Sr3PbZr4Se12 (Pm)

This crystal was derived from SrZrSe3 (Pnma) by replacing 25% of the Sr by Pb in an ordered pattern.

Structure relaxed by r2SCAN in the program VASP. Also run on that structure: the hybrid HSE06 (VASP). Relaxed separately: PBEsol (VASP).

Computing times, on virtual CPUs of a shared Intel Xeon server
Method | k-points | One run
r2SCAN (VASP) | 2×5×2 | not given
r2SCAN (GPAW) | 2×5×2 | 18 min on 8 CPUs
PBEsol (VASP) | 2×5×2 | not given
TASK (VASP) | 2×5×2 | not given
HSE06 (VASP) | 1×3×1 | not given
sX-LDA (VASP) | 1×3×1 | not given
One run is the wall time to compute the 20-atom cell from scratch, at fixed geometry with those k-points, plus any analysis of its bands, orbitals and charges, which differs between methods.

Spin-orbit coupling is left out of the properties listed below, though the crystal holds Pb.

Band gap (eV): r2SCAN gives 0.62, HSE06 gives 1.05, PBEsol gives 0.20
Formation energy (eV/atom): r2SCAN gives −1.707, PBEsol gives −1.461
Volume per atom (Å³): r2SCAN gives 26.43, PBEsol gives 24.95
Harmonic-mean electron mass (m_e): r2SCAN gives 0.601
Harmonic-mean hole mass (m_e): r2SCAN gives 0.45

In r2SCAN the gap is direct; the valence edge is mainly Se p; the conduction edge is mainly Zr d.

The crystal is monoclinic (Pm). Its primitive cell in POSCAR format:
Sr3PbZr4Se12
1.0
-0.0145 0 -9.1237
0 3.9823 0
14.546 0 0.0239
Se Pb Sr Zr
12 1 3 4
Direct
0.7166 0.25 0.2808
0.2852 0.75 0.7168
0.7911 0.75 0.7827
0.2158 0.25 0.2188
0.8417 0.25 0.0162
0.1649 0.75 0.9853
0.6648 0.75 0.5123
0.3416 0.25 0.4861
0.9879 0.25 0.6069
0.0173 0.75 0.3911
0.5177 0.75 0.1056
0.4897 0.25 0.8933
0.5191 0.25 0.6847
0.4517 0.75 0.3207
0.9469 0.75 0.1783
0.048 0.25 0.8262
0.8257 0.25 0.4456
0.1654 0.75 0.5488
0.6776 0.75 0.9424
0.3313 0.25 0.0573

Sr has 8 Se at 3.14 to 3.45 Å; Zr has 6 Se at 2.55 to 2.79 Å; Pb has 8 Se at 2.96 to 3.48 Å.